Relaxed structures: In2Se5

In In2Se5, a fraction x of the Se atoms was replaced by Te. Every composition used one cell of 7 atoms with 5 of these sites, and the atoms and the lattice relaxed.

In2Se5 (I4/m), relaxed in vdW-DF-cx (VASP):
{"group": "I4/m", "cell": {"a": 7.271, "c": 6.99}, "sites": [["In", "4d", 0, 0.5, 0.25], ["Se", "2a", 0, 0, 0], ["Se", "8h", 0.1881, 0.6964, 0.5]]}
